Relaxed structures: CaMg2Sb2

A uniaxial stress strained CaMg2Sb2 along [1-100]. Positive strain is tensile. The atoms and the rest of the lattice relaxed, so that the only stress is the imposed one.

CaMg2Sb2 (P-3m1), relaxed in PBE+D3 (CP2K):
{"group": "P-3m1", "cell": {"a": 4.671, "c": 7.545}, "sites": [["Ca", "1a", 0, 0, 0], ["Mg", "2d", "1/3", "2/3", 0.6344], ["Sb", "2d", "1/3", "2/3", 0.2417]]}

CaMg2Sb2 (P-3m1), -1.2% uniaxial strain along [1-100], relaxed in PBE (VASP):
{"group": "C2/m", "cell": {"a": 8.024, "b": 4.706, "c": 7.603, "beta": 90.11}, "sites": [["Ca", "2a", 0, 0, 0], ["Mg", "4i", 0.1681, 0.5, 0.63], ["Sb", "4i", 0.1667, 0.5, 0.2441]]}

CaMg2Sb2 (P-3m1), -1.2% uniaxial strain along [1-100], relaxed in PBEsol (Quantum ESPRESSO):
{"group": "C2/m", "cell": {"a": 7.935, "b": 4.654, "c": 7.474, "beta": 90.13}, "sites": [["Ca", "2a", 0, 0, 0], ["Mg", "4i", 0.1682, 0.5, 0.6311], ["Sb", "4i", 0.1667, 0.5, 0.2416]]}

CaMg2Sb2 (P-3m1), -1.2% uniaxial strain along [1-100], relaxed in PBE+D3 (CP2K):
{"group": "C2/m", "cell": {"a": 7.993, "b": 4.677, "c": 7.584, "beta": 90.12}, "sites": [["Ca", "2a", 0, 0, 0], ["Mg", "4i", 0.1668, 0.5, 0.63], ["Sb", "4i", 0.1674, 0.5, 0.2416]]}

CaMg2Sb2 (P-3m1), +1.2% uniaxial strain along [1-100], relaxed in PBE (VASP):
{"group": "C2/m", "cell": {"a": 8.219, "b": 4.673, "c": 7.563, "beta": 90.08}, "sites": [["Ca", "2a", 0, 0, 0], ["Mg", "4i", 0.1655, 0.5, 0.3686], ["Sb", "4i", 0.1665, 0.5, 0.7561]]}

CaMg2Sb2 (P-3m1), +1.2% uniaxial strain along [1-100], relaxed in PBEsol (Quantum ESPRESSO):
{"group": "C2/m", "cell": {"a": 8.127, "b": 4.621, "c": 7.432, "beta": 90.1}, "sites": [["Ca", "2a", 0, 0, 0], ["Mg", "4i", 0.1654, 0.5, 0.3675], ["Sb", "4i", 0.1666, 0.5, 0.7586]]}

CaMg2Sb2 (P-3m1), +2.4% uniaxial strain along [1-100], relaxed in PBE (VASP):
{"group": "C2/m", "cell": {"a": 8.316, "b": 4.658, "c": 7.543, "beta": 90.13}, "sites": [["Ca", "2a", 0, 0, 0], ["Mg", "4i", 0.1645, 0.5, 0.368], ["Sb", "4i", 0.1662, 0.5, 0.7561]]}

CaMg2Sb2 (P-3m1), +2.4% uniaxial strain along [1-100], relaxed in PBEsol (Quantum ESPRESSO):
{"group": "C2/m", "cell": {"a": 8.224, "b": 4.606, "c": 7.413, "beta": 90.16}, "sites": [["Ca", "2a", 0, 0, 0], ["Mg", "4i", 0.1643, 0.5, 0.3668], ["Sb", "4i", 0.1663, 0.5, 0.7586]]}

CaMg2Sb2 (P-3m1), +2.4% uniaxial strain along [1-100], other dimensions held, relaxed in PBE (VASP):
{"group": "C2/m", "cell": {"a": 8.316, "b": 4.689, "c": 7.583, "beta": 90.0}, "sites": [["Ca", "2a", 0, 0, 0], ["Mg", "4i", 0.165, 0.5, 0.3681], ["Sb", "4i", 0.1662, 0.5, 0.7554]]}

CaMg2Sb2 (P-3m1), +2.4% uniaxial strain along [1-100], other dimensions held, relaxed in PBEsol (Quantum ESPRESSO):
{"group": "C2/m", "cell": {"a": 8.224, "b": 4.637, "c": 7.453, "beta": 90.0}, "sites": [["Ca", "2a", 0, 0, 0], ["Mg", "4i", 0.1648, 0.5, 0.367], ["Sb", "4i", 0.1663, 0.5, 0.7579]]}

CaMg2Sb2 (P-3m1), +2.4% uniaxial strain along [1-100], other dimensions held, relaxed in PBE+D3 (CP2K):
{"group": "C2/m", "cell": {"a": 8.284, "b": 4.671, "c": 7.544, "beta": 90.0}, "sites": [["Ca", "2a", 0, 0, 0], ["Mg", "4i", 0.1641, 0.5, 0.3699], ["Sb", "4i", 0.1669, 0.5, 0.7585]]}
